Relaxed structures: WMoN2

Biaxial strain was applied to WMoN2 in the (0001) plane. Positive strain is tensile. The atoms and the rest of the lattice relaxed, so that the only stress is the imposed one.

WMoN2 (P-3m1), -0.5% biaxial strain in the (0001) plane, relaxed in PBE (VASP):
{"group": "P-3m1", "cell": {"a": 2.845, "c": 5.764}, "sites": [["Mo", "1b", 0, 0, 0.5], ["N", "2d", "1/3", "2/3", 0.2486], ["W", "1a", 0, 0, 0]]}

WMoN2 (P-3m1), -1% biaxial strain in the (0001) plane, relaxed in PBE (VASP):
{"group": "P-3m1", "cell": {"a": 2.83, "c": 5.782}, "sites": [["Mo", "1b", 0, 0, 0.5], ["N", "2d", "1/3", "2/3", 0.2488], ["W", "1a", 0, 0, 0]]}

WMoN2 (P-3m1), -1.5% biaxial strain in the (0001) plane, relaxed in PBE (VASP):
{"group": "P-3m1", "cell": {"a": 2.816, "c": 5.8}, "sites": [["Mo", "1b", 0, 0, 0.5], ["N", "2d", "1/3", "2/3", 0.249], ["W", "1a", 0, 0, 0]]}

WMoN2 (P-3m1), -1.5% biaxial strain in the (0001) plane, other dimensions held, relaxed in PBE (VASP):
{"group": "P-3m1", "cell": {"a": 2.816, "c": 5.745}, "sites": [["Mo", "1b", 0, 0, 0.5], ["N", "2d", "1/3", "2/3", 0.2491], ["W", "1a", 0, 0, 0]]}
